Relaxed structures: CS2

In CS2, every S atom was replaced by Se or Te. Each began in the structure of CS2, and the atoms and the lattice relaxed within its symmetry.

CS2 (P42/mnm), relaxed in LDA (GPAW):
{"group": "P4_2/mnm", "cell": {"a": 4.982, "c": 5.429}, "sites": [["C", "2a", 0, 0, 0], ["S", "4f", 0.22, 0.22, 0]]}

CS2 (P42/mnm), relaxed in vdW-DF2 (SIESTA):
{"group": "P4_2/mnm", "cell": {"a": 5.373, "c": 5.893}, "sites": [["C", "2a", 0, 0, 0], ["S", "4f", 0.2111, 0.2111, 0]]}

CSe2 (P42/mnm), relaxed in LDA (GPAW):
{"group": "P4_2/mnm", "cell": {"a": 5.373, "c": 5.373}, "sites": [["C", "2a", 0, 0, 0], ["Se", "4f", 0.2226, 0.2226, 0]]}

CTe2 (P42/mnm), relaxed in r2SCAN+D3(BJ) (our DFT code):
{"group": "P4_2/mnm", "cell": {"a": 5.98, "c": 6.099}, "sites": [["C", "2a", 0, 0, 0], ["Te", "4f", 0.2247, 0.2247, 0]]}

CTe2 (P42/mnm), relaxed in rVV10 (our DFT code):
{"group": "P4_2/mnm", "cell": {"a": 5.953, "c": 5.911}, "sites": [["C", "2a", 0, 0, 0], ["Te", "4f", 0.2287, 0.2287, 0]]}
